Relaxed structures: Nb6AlGa

One point defect at a time was put into Nb6AlGa: Al vacancy; Al-on-Ga antisite; Al-on-Nb antisite. The perfect cell has 32 atoms. Its lattice was held, and the atoms relaxed.

A neutral Al-on-Ga antisite in Nb6AlGa (Pm-3), 32-atom cell, relaxed in r2SCAN:
{"group": "Im-3", "cell": {"a": 10.344}, "sites": [["Al", "2a", 0, 0, 0], ["Al", "8c", 0.25, 0.25, 0.25], ["Ga", "6b", 0, 0, 0.5], ["Nb", "24g", 0, 0.2498, 0.3738], ["Nb", "24g", 0, 0.2501, 0.1266]]}

A neutral Al-on-Ga antisite in Nb6AlGa (Pm-3), 32-atom cell, relaxed in PBEsol:
{"group": "Im-3", "cell": {"a": 10.264}, "sites": [["Al", "2a", 0, 0, 0], ["Al", "8c", 0.25, 0.25, 0.25], ["Ga", "6b", 0, 0, 0.5], ["Nb", "24g", 0, 0.2498, 0.3738], ["Nb", "24g", 0, 0.2504, 0.1265]]}

A neutral Al-on-Nb antisite in Nb6AlGa (Pm-3), 32-atom cell, relaxed in r2SCAN:
{"group": "Imm2", "cell": {"a": 10.344, "b": 10.344, "c": 10.344}, "sites": [["Al", "2b", 0, 0.5, 0.126], ["Al", "4c", 0.2483, 0, 0.2479], ["Al", "4c", 0.2494, 0.5, 0.2543], ["Ga", "4d", 0, 0.2483, 0.5023], ["Ga", "4d", 0, 0.249, 0.9947], ["Nb", "2a", 0, 0, 0.119], ["Nb", "2a", 0, 0, 0.3747], ["Nb", "2a", 0, 0, 0.632], ["Nb", "2a", 0, 0, 0.8731], ["Nb", "2b", 0, 0.5, 0.3848], ["Nb", "2b", 0, 0.5, 0.6253], ["Nb", "2b", 0, 0.5, 0.867], ["Nb", "8e", 0.123, 0.2484, 0.2525], ["Nb", "8e", 0.1301, 0.2491, 0.7498], ["Nb", "8e", 0.2497, 0.3791, 0.9973], ["Nb", "8e", 0.2497, 0.3725, 0.5003]]}

A neutral Al-on-Nb antisite in Nb6AlGa (Pm-3), 32-atom cell, relaxed in PBEsol:
{"group": "Imm2", "cell": {"a": 10.264, "b": 10.264, "c": 10.264}, "sites": [["Al", "2a", 0, 0, 0.1258], ["Al", "4c", 0.2488, 0.5, 0.2482], ["Al", "4c", 0.2499, 0.5, 0.7538], ["Ga", "4d", 0, 0.2514, 0.5019], ["Ga", "4d", 0, 0.2515, 0.9953], ["Nb", "2a", 0, 0, 0.3841], ["Nb", "2a", 0, 0, 0.6254], ["Nb", "2a", 0, 0, 0.8676], ["Nb", "2b", 0, 0.5, 0.1203], ["Nb", "2b", 0, 0.5, 0.3745], ["Nb", "2b", 0, 0.5, 0.6302], ["Nb", "2b", 0, 0.5, 0.8735], ["Nb", "8e", 0.1236, 0.2515, 0.2524], ["Nb", "8e", 0.1291, 0.2509, 0.7499], ["Nb", "8e", 0.2498, 0.1266, 0.5001], ["Nb", "8e", 0.2498, 0.1214, 0.9977]]}
